Relaxed structures: Cs2ZrI6

Films of Cs2ZrI6 with (111) faces were cut to different thicknesses. Each has the bulk's composition, and bare surfaces. The in-plane lattice was held at the bulk's, and all atoms relaxed.

The (111) surface of Cs2ZrI6 (Fm-3m), 6.7 Å film, relaxed in PBEsol (VASP):
9
Lattice="8.1596 0 0 -4.0798 7.0664 0 0 0 16.3312" pbc="T T F"
I 4.08 0.039 6.503
I 2.074 3.513 6.503
I 6.086 3.513 6.503
Cs 0 0 6.8
Zr 4.08 2.355 8.166
Cs 0 4.711 9.531
I 2.074 1.197 9.829
I 6.086 1.197 9.829
I 4.08 4.671 9.829

The (111) surface of Cs2ZrI6 (Fm-3m), 13.3 Å film, relaxed in PBEsol (VASP):
18
Lattice="8.1596 0 0 -4.0798 7.0664 0 0 0 22.9935" pbc="T T F"
I 4.08 0.017 6.507
I 2.055 3.525 6.507
I 6.105 3.525 6.507
Cs 0 0 6.804
Zr 4.08 2.355 8.108
I 2.086 1.204 9.814
I 6.074 1.204 9.814
Cs 0 4.711 9.812
I 4.08 4.658 9.814
I 0 2.409 13.18
Cs 4.08 2.355 13.181
I -1.994 5.862 13.18
I 1.994 5.862 13.18
Zr 0 4.711 14.886
Cs 0 0 16.189
I -2.025 3.542 16.487
I 2.025 3.542 16.487
I 0 7.049 16.487

The (111) surface of Cs2ZrI6 (Fm-3m), 20.0 Å film, relaxed in PBEsol (VASP):
27
Lattice="8.1596 0 0 -4.0798 7.0664 0 0 0 29.6558" pbc="T T F"
I 4.08 0.017 6.508
I 2.054 3.525 6.508
I 6.105 3.525 6.508
Cs 0 0 6.807
Zr 4.08 2.355 8.107
I 2.086 1.205 9.815
I 6.073 1.205 9.815
Cs 0 4.711 9.823
I 4.08 4.657 9.815
I 0 2.387 13.183
Cs 4.08 2.355 13.173
I -2.013 5.873 13.183
I 2.013 5.873 13.183
Zr 0 4.711 14.828
Cs 0 0 16.483
I -2.013 3.549 16.473
I 2.013 3.549 16.473
I 0 7.035 16.473
I 1.993 1.151 19.841
I 6.166 1.151 19.841
Cs 0 4.711 19.833
I 4.08 4.765 19.841
Zr 0 0 21.549
Cs 4.08 2.355 22.848
I 0 2.339 23.148
I -2.054 5.897 23.148
I 2.054 5.897 23.148
